Relaxed structures: Mg2CdZnO4

Biaxial strain was applied to Mg2CdZnO4 in the (001) plane. Positive strain is tensile. Indices refer to the conventional cell of the ordered crystal (Cm). The atoms and the rest of the lattice relaxed, so that the only stress is the imposed one.

Mg2CdZnO4 (Cm), relaxed in r2SCAN:
{"group": "Cm", "cell": {"a": 12.053, "b": 3.341, "c": 5.785, "beta": 118.06}, "sites": [["Cd", "2a", 0.4967, 0.5, 0.6686], ["Mg", "2a", 0.0047, 0.5, 0.1673], ["Mg", "2a", 0.2571, 0.5, 0.0858], ["O", "2a", 0.0567, 0, 0.3692], ["O", "2a", 0.0746, 0.5, 0.9273], ["O", "2a", 0.2918, 0.5, 0.461], ["O", "2a", 0.314, 0, 0.9766], ["Zn", "2a", 0.2439, 0, 0.5836]]}

Mg2CdZnO4 (Cm), relaxed in PBEsol:
{"group": "Cm", "cell": {"a": 12.079, "b": 3.345, "c": 5.771, "beta": 118.26}, "sites": [["Cd", "2a", 0.0041, 0, 0.3331], ["Mg", "2a", 0.2432, 0, 0.9155], ["Mg", "2a", 0.4951, 0, 0.8323], ["O", "2a", 0.1857, 0.5, 0.0226], ["O", "2a", 0.2085, 0, 0.5381], ["O", "2a", 0.4261, 0, 0.075], ["O", "2a", 0.4424, 0.5, 0.629], ["Zn", "2a", 0.2556, 0.5, 0.415]]}

Mg2CdZnO4 (Cm), relaxed in r2SCAN+D3(BJ)-ATM:
{"group": "Cm", "cell": {"a": 12.008, "b": 3.334, "c": 5.769, "beta": 118.02}, "sites": [["Cd", "2a", 0.4964, 0.5, 0.6689], ["Mg", "2a", 0.0049, 0.5, 0.1675], ["Mg", "2a", 0.2575, 0.5, 0.086], ["O", "2a", 0.0564, 0, 0.3689], ["O", "2a", 0.0749, 0.5, 0.9274], ["O", "2a", 0.2913, 0.5, 0.4605], ["O", "2a", 0.3142, 0, 0.9765], ["Zn", "2a", 0.2437, 0, 0.5837]]}

Mg2CdZnO4 (Cm), -0.5% biaxial strain in the (001) plane, relaxed in r2SCAN:
{"group": "Cm", "cell": {"a": 11.992, "b": 3.325, "c": 5.802, "beta": 117.81}, "sites": [["Cd", "2a", 0.4965, 0.5, 0.6692], ["Mg", "2a", 0.005, 0.5, 0.1676], ["Mg", "2a", 0.2576, 0.5, 0.0863], ["O", "2a", 0.0562, 0, 0.3698], ["O", "2a", 0.0749, 0.5, 0.928], ["O", "2a", 0.2914, 0.5, 0.4593], ["O", "2a", 0.3142, 0, 0.975], ["Zn", "2a", 0.2437, 0, 0.5842]]}

Mg2CdZnO4 (Cm), -0.5% biaxial strain in the (001) plane, relaxed in PBEsol:
{"group": "Cm", "cell": {"a": 12.019, "b": 3.328, "c": 5.791, "beta": 118.02}, "sites": [["Cd", "2a", 0.4958, 0.5, 0.6676], ["Mg", "2a", 0.0052, 0.5, 0.168], ["Mg", "2a", 0.2573, 0.5, 0.0851], ["O", "2a", 0.0571, 0, 0.3717], ["O", "2a", 0.0742, 0.5, 0.9257], ["O", "2a", 0.2911, 0.5, 0.4601], ["O", "2a", 0.3144, 0, 0.9756], ["Zn", "2a", 0.2443, 0, 0.5856]]}

Mg2CdZnO4 (Cm), +0.5% biaxial strain in the (001) plane, relaxed in r2SCAN:
{"group": "Cm", "cell": {"a": 12.113, "b": 3.358, "c": 5.766, "beta": 118.31}, "sites": [["Cd", "2a", 0.0032, 0, 0.332], ["Mg", "2a", 0.2434, 0, 0.9147], ["Mg", "2a", 0.4956, 0, 0.833], ["O", "2a", 0.1861, 0.5, 0.0218], ["O", "2a", 0.2079, 0, 0.5373], ["O", "2a", 0.4256, 0, 0.0734], ["O", "2a", 0.4429, 0.5, 0.6314], ["Zn", "2a", 0.256, 0.5, 0.417]]}

Mg2CdZnO4 (Cm), +0.5% biaxial strain in the (001) plane, relaxed in PBEsol:
{"group": "Cm", "cell": {"a": 12.101, "b": 3.362, "c": 5.752, "beta": 118.16}, "sites": [["Cd", "2a", 0.496, 0.5, 0.3257], ["Mg", "2a", 0.0046, 0.5, 0.8418], ["Mg", "2a", 0.2563, 0.5, 0.4287], ["O", "2a", 0.058, 0, 0.7456], ["O", "2a", 0.0737, 0.5, 0.2231], ["O", "2a", 0.2919, 0.5, 0.1202], ["O", "2a", 0.3142, 0, 0.6494], ["Zn", "2a", 0.2445, 0, 0.9048]]}

Mg2CdZnO4 (Cm), +1% biaxial strain in the (001) plane, relaxed in r2SCAN:
{"group": "Cm", "cell": {"a": 12.105, "b": 3.375, "c": 5.748, "beta": 117.96}, "sites": [["Cd", "2a", 0.4968, 0.5, 0.3263], ["Mg", "2a", 0.0042, 0.5, 0.8416], ["Mg", "2a", 0.2562, 0.5, 0.4276], ["O", "2a", 0.0576, 0, 0.7471], ["O", "2a", 0.0742, 0.5, 0.2225], ["O", "2a", 0.2925, 0.5, 0.1206], ["O", "2a", 0.3138, 0, 0.6478], ["Zn", "2a", 0.2442, 0, 0.9059]]}

Mg2CdZnO4 (Cm), +1% biaxial strain in the (001) plane, relaxed in PBEsol:
{"group": "Cm", "cell": {"a": 12.071, "b": 3.378, "c": 5.733, "beta": 117.62}, "sites": [["Cd", "2a", 0.4961, 0.5, 0.3265], ["Mg", "2a", 0.0043, 0.5, 0.8416], ["Mg", "2a", 0.2559, 0.5, 0.4284], ["O", "2a", 0.0584, 0, 0.7471], ["O", "2a", 0.0735, 0.5, 0.2235], ["O", "2a", 0.2923, 0.5, 0.1192], ["O", "2a", 0.3142, 0, 0.6476], ["Zn", "2a", 0.2446, 0, 0.9056]]}

Mg2CdZnO4 (Cm), +1% biaxial strain in the (001) plane, relaxed in r2SCAN+D3(BJ)-ATM:
{"group": "Cm", "cell": {"a": 12.072, "b": 3.367, "c": 5.731, "beta": 118.02}, "sites": [["Cd", "2a", 0.4966, 0.5, 0.3257], ["Mg", "2a", 0.0043, 0.5, 0.8418], ["Mg", "2a", 0.2566, 0.5, 0.4282], ["O", "2a", 0.0573, 0, 0.7469], ["O", "2a", 0.0744, 0.5, 0.2229], ["O", "2a", 0.2921, 0.5, 0.1202], ["O", "2a", 0.314, 0, 0.6481], ["Zn", "2a", 0.244, 0, 0.9056]]}

Mg2CdZnO4 (Cm), +1% biaxial strain in the (001) plane, other dimensions held, relaxed in r2SCAN:
{"group": "Cm", "cell": {"a": 12.173, "b": 3.375, "c": 5.797, "beta": 118.29}, "sites": [["Cd", "2a", 0.0028, 0, 0.3319], ["Mg", "2a", 0.2439, 0, 0.9149], ["Mg", "2a", 0.4957, 0, 0.833], ["O", "2a", 0.1864, 0.5, 0.022], ["O", "2a", 0.2074, 0, 0.5369], ["O", "2a", 0.426, 0, 0.0736], ["O", "2a", 0.4425, 0.5, 0.631], ["Zn", "2a", 0.2558, 0.5, 0.4172]]}

Mg2CdZnO4 (Cm), +1% biaxial strain in the (001) plane, other dimensions held, relaxed in PBEsol:
{"group": "Cm", "cell": {"a": 12.165, "b": 3.378, "c": 5.784, "beta": 118.2}, "sites": [["Cd", "2a", 0.4965, 0.5, 0.3265], ["Mg", "2a", 0.0044, 0.5, 0.8415], ["Mg", "2a", 0.2558, 0.5, 0.4278], ["O", "2a", 0.0583, 0, 0.7458], ["O", "2a", 0.0732, 0.5, 0.2224], ["O", "2a", 0.2925, 0.5, 0.1208], ["O", "2a", 0.3139, 0, 0.6491], ["Zn", "2a", 0.2447, 0, 0.9053]]}
